Relaxed structures: MgSnN2

Films of MgSnN2 with (11-20) faces were cut to different thicknesses. Each has the bulk's composition, and bare surfaces. Indices refer to the conventional cell of the ordered crystal (R3m). On the cubic axes of the simpler crystal in which Mg and Sn aren't told apart, (11-20) is of the type {110}. The in-plane lattice was held at the bulk's, and all atoms relaxed.

The (11-20) surface of MgSnN2 (R3m), 3.4 Å film, relaxed in LDA (CP2K):
8
Lattice="5.8923 0.0027 0 -1.934 5.5137 0 0 0 14.7024" pbc="T T F"
N 4.828 0.733 6.465
N 0.837 3.557 6.695
Mg -0.894 2.647 6.821
Sn 1.189 5.473 6.798
Sn 2.156 2.716 7.904
Mg -1.861 5.404 7.882
N 1.804 0.8 8.007
N 3.861 3.49 8.237

The (11-20) surface of MgSnN2 (R3m), 5.1 Å film, relaxed in PBEsol (Quantum ESPRESSO):
12
Lattice="5.9462 -0.0003 0 -1.9546 5.5724 0 0 0 16.4048" pbc="T T F"
N 4.916 0.776 6.435
N 0.917 3.485 6.517
Sn 1.236 5.462 6.59
Mg -0.965 2.765 6.668
Mg 5.889 0.012 8.202
N 1.931 0.704 8.202
Sn 2.007 2.808 8.202
N 3.89 3.542 8.202
Mg -0.965 2.765 9.737
Sn 1.236 5.462 9.815
N 0.917 3.485 9.888
N 4.916 0.776 9.97

The (11-20) surface of MgSnN2 (R3m), 5.1 Å film, relaxed in LDA (CP2K):
12
Lattice="5.8923 0.0027 0 -1.934 5.5137 0 0 0 16.4048" pbc="T T F"
N 4.855 0.751 6.447
N 0.919 3.469 6.559
Sn 1.221 5.411 6.602
Mg -0.956 2.731 6.652
N 1.925 0.72 8.202
Sn 1.997 2.79 8.202
N 3.853 3.486 8.202
Mg 3.92 5.516 8.202
Mg -0.956 2.731 9.753
N 0.919 3.469 9.846
Sn 1.221 5.411 9.803
N 4.855 0.751 9.958

The (11-20) surface of MgSnN2 (R3m), 6.8 Å film, relaxed in PBEsol (Quantum ESPRESSO):
16
Lattice="5.9462 -0.0003 0 -1.9546 5.5724 0 0 0 18.1072" pbc="T T F"
N 4.934 0.753 6.402
N 0.907 3.504 6.581
Sn 1.243 5.486 6.633
Mg -0.943 2.726 6.717
Mg 5.875 0.003 8.161
N 1.929 0.699 8.165
Sn 2.047 2.809 8.154
N 3.926 3.523 8.225
N 4.903 0.736 9.883
Mg 4.898 2.789 9.946
N 0.951 3.486 9.943
Sn 3.024 0.023 9.953
Mg -1.921 5.512 11.391
N 1.884 0.718 11.526
Sn 2.22 2.699 11.474
N 3.957 3.539 11.705

The (11-20) surface of MgSnN2 (R3m), 6.8 Å film, relaxed in LDA (CP2K):
16
Lattice="5.8923 0.0027 0 -1.934 5.5137 0 0 0 18.1072" pbc="T T F"
N 4.872 0.73 6.425
N 0.901 3.489 6.645
Mg -0.941 2.696 6.712
Sn 1.23 5.433 6.659
N 1.929 0.707 8.172
Sn 2.036 2.784 8.159
N 3.882 3.472 8.23
Mg 3.903 5.513 8.175
Sn 3.003 0.027 9.949
N 4.849 0.715 9.877
Mg 4.87 2.756 9.932
N 0.962 3.464 9.935
Sn 2.197 2.676 11.448
Mg -1.908 5.453 11.395
N 1.868 0.732 11.462
N 3.905 3.487 11.682
